HfCo2Al (P4/mmm)

HfCo2Al was derived from MnCo2Al (Fm-3m) by rearranging the Al and Mn atoms into a pattern of space group P4/mmm, then replacing Mn by Hf.

How was it computed?
The geometry is from r2SCAN (VASP, 500 eV cutoff) under symmetry constraints. Single-point runs followed with AM05+SOC (VASP). Values from PBEsol (VASP) and the machine-learned potential MACE-MPA-0 follow a separate relaxation.

Computing times, on virtual CPUs of a shared Intel Xeon server
Method | k-points | One run
r2SCAN (VASP) | 5×5×5 | not given
r2SCAN (GPAW) | 5×5×5 | 22 min on 8 CPUs
PBEsol (VASP) | 5×5×5 | not given
AM05+SOC (VASP) | 5×5×5 | not given
MACE-MPA-0 | n/a | under 1 s on 1 CPU
PBEsol+DMFT (w2dynamics) | 6×6×6 | not given
One run is the wall time to compute the 16-atom cell from scratch, at fixed geometry with those k-points, plus any analysis of its bands, orbitals and charges, which differs between methods. DMFT's k-points and times are for primitive cells, which can have fewer atoms, and one run covers its bands and all the iterations of its loop.

r2SCAN tends to overstate a metal's moments. The density of states is a broadened average over interpolated bands, and can be 20% or more from the value at the Fermi level itself. The spins were started parallel, and another order may lie lower.

Where are the atoms?
The crystal is tetragonal, P4/mmm (No. 123), with a = 6.033 Å, c = 5.962 Å. Its sites are Al 1d (1/2, 1/2, 1/2), 2f (0, 1/2, 0), 1a (0, 0, 0); Hf 1b (0, 0, 1/2), 2e (0, 1/2, 1/2), 1c (1/2, 1/2, 0); Co 8r (0.247, 0.247, 0.243).

What does the calculation predict?
Property | r2SCAN | PBEsol | AM05+SOC | MACE-MPA-0
Formation energy (eV/atom) | −0.500 | −0.530 | n/a | −0.512
Spin moment per atom (μB) | 0.27 | 0.08 | 0.00 | n/a
Volume per atom (Å³) | 13.56 | 13.20 | n/a | 13.60
Bulk modulus (GPa) | n/a | n/a | n/a | 175
Density of states within 0.4 eV of E_F (states/eV per atom) | 0.34 | 0.68 | 0.72 | n/a

It has no band gap in r2SCAN. OFR2 in the program VASP has no result, as it failed a test of convergence. Dynamical mean-field theory (PBEsol+DMFT in w2dynamics; U = 7.3 eV and J = 0.88 eV on Co d) describes the paramagnet at 600 K. Such results depend on U and J. The paramagnet is a Fermi liquid. It has a mass enhancement of 1.6 and no large unscreened d moment.

What is known of its stability?
At 0 K, MACE-MPA-0 finds no imaginary vibration at the zone centre.